VMo2TaC4 (R3m)

The starting structure is that of HfNb2VC4 (R3m), with Nb replaced by Mo and Hf replaced by Ta.

VASP relaxed the cell in PBE, with PBE PAW potentials (C, V_sv, Mo_sv, Ta_pv), a 520 eV cutoff, Gaussian smearing of 0.1 eV. A copy was also relaxed with the machine-learned potential PET-OMAD-S.

Computing times, on virtual CPUs of a shared server
Method | k-points | One run
PBE (VASP) | 13×13×13 | 3.3 min on 6 CPUs
PET-OMAD-S | n/a | under 1 s on 1 CPU
One run is the wall time to compute the 8-atom cell from scratch, at fixed geometry with those k-points, plus any analysis of its bands, orbitals and charges, which differs between methods.

A machine-learned potential finds that this structure, once disturbed, distorts and gains at least 8 meV per atom. The density of states is a broadened average over interpolated bands, and can be 20% or more from the value at the Fermi level itself. The formation energy's elemental references include diamond-cubic C. The k-mesh alone can make changes of about 3% in the density of states, so its trend here is hardly resolved.

The crystal is trigonal (R3m). Its primitive cell in fractional coordinates:
a, b, c = 3.089, 3.089, 10.14 Å; α, β, γ = 98.76°, 98.76°, 60°
C 0.1268 0.1268 0.3805
C 0.3749 0.3749 0.1248
C 0.622 0.622 0.8659
C 0.8776 0.8776 0.6327
V 0.247 0.247 0.7409
Mo 0.5039 0.5039 0.5117
Mo 0.749 0.749 0.2469
Ta 0.9988 0.9988 0.9965

Method | Formation energy (eV/atom) | Volume per atom (Å³) | Bulk modulus (GPa) | Density of states at E_F (states/eV per atom)
PBE | −0.223 | 10.31 | n/a | 0.51
PET-OMAD-S | −0.255 | 10.03 | 311 | n/a

It has no band gap in PBE, and the states at the Fermi level are mainly Mo d and V d.

At 0 K, PET-OMAD-S finds it unstable, with imaginary vibration in a supercell of 32 atoms (down to 166i cm⁻¹).